Relaxed structures: LaBrClI

In LaBrClI, every La atom was replaced by Y, Ce, Nd or Lu. Each began in the structure of LaBrClI, and the atoms and the lattice relaxed within its symmetry.

LaBrClI (P-1), relaxed in PBEsol (our DFT code):
{"group": "P-1", "cell": {"a": 7.579, "b": 8.07, "c": 8.956, "alpha": 89.85, "beta": 89.81, "gamma": 64.04}, "sites": [["Br", "2i", 0.1081, 0.3116, 0.8718], ["Br", "2i", 0.3997, 0.3997, 0.1251], ["Cl", "2i", 0.0876, 0.3262, 0.3773], ["Cl", "2i", 0.3984, 0.4211, 0.6256], ["I", "2i", 0.2299, 0.9266, 0.1307], ["I", "2i", 0.2334, 0.93, 0.6182], ["La", "2i", 0.1692, 0.6641, 0.8693], ["La", "2i", 0.1764, 0.6535, 0.3807]]}

LaBrClI (P-1), relaxed in r2SCAN (VASP):
{"group": "P-1", "cell": {"a": 7.675, "b": 8.194, "c": 9.086, "alpha": 89.86, "beta": 89.81, "gamma": 64.85}, "sites": [["Br", "2i", 0.104, 0.315, 0.8713], ["Br", "2i", 0.398, 0.4027, 0.1258], ["Cl", "2i", 0.084, 0.3281, 0.3782], ["Cl", "2i", 0.3954, 0.4232, 0.6247], ["I", "2i", 0.2321, 0.9275, 0.1308], ["I", "2i", 0.2367, 0.9289, 0.618], ["La", "2i", 0.1705, 0.6646, 0.8688], ["La", "2i", 0.1788, 0.6537, 0.3806]]}

YBrClI (P-1), relaxed in r2SCAN (VASP):
{"group": "P-1", "cell": {"a": 7.886, "b": 8.149, "c": 8.319, "alpha": 78.01, "beta": 89.9, "gamma": 89.63}, "sites": [["Br", "2i", 0.1178, 0.6851, 0.9462], ["Br", "2i", 0.1356, 0.3976, 0.3774], ["Cl", "2i", 0.3702, 0.337, 0.0375], ["Cl", "2i", 0.383, 0.5824, 0.6435], ["I", "2i", 0.1272, 0.879, 0.2927], ["I", "2i", 0.3793, 0.1089, 0.7254], ["Y", "2i", 0.1295, 0.3814, 0.7805], ["Y", "2i", 0.3788, 0.624, 0.198]]}

LuBrClI (P-1), held on the lattice of LaBrClI, relaxed in PBEsol (our DFT code):
{"group": "P-1", "cell": {"a": 7.579, "b": 8.07, "c": 8.956, "alpha": 89.85, "beta": 89.81, "gamma": 64.04}, "sites": [["Br", "2i", 0.093, 0.3306, 0.8664], ["Br", "2i", 0.4031, 0.4132, 0.1308], ["Cl", "2i", 0.0748, 0.3301, 0.3835], ["Cl", "2i", 0.3932, 0.4273, 0.6196], ["I", "2i", 0.214, 0.9105, 0.1317], ["I", "2i", 0.2289, 0.9067, 0.616], ["Lu", "2i", 0.178, 0.6537, 0.8599], ["Lu", "2i", 0.1834, 0.6407, 0.3853]]}

LuBrClI (P-1), held on the lattice of LaBrClI, relaxed in r2SCAN (VASP):
{"group": "P-1", "cell": {"a": 7.675, "b": 8.196, "c": 9.086, "alpha": 89.86, "beta": 89.81, "gamma": 64.83}, "sites": [["Br", "2i", 0.095, 0.3365, 0.8606], ["Br", "2i", 0.4035, 0.4082, 0.1315], ["Cl", "2i", 0.076, 0.3293, 0.3874], ["Cl", "2i", 0.3927, 0.4251, 0.6184], ["I", "2i", 0.2163, 0.8994, 0.1322], ["I", "2i", 0.2334, 0.8967, 0.6124], ["Lu", "2i", 0.1873, 0.6293, 0.3829], ["Lu", "2i", 0.1912, 0.6449, 0.8518]]}
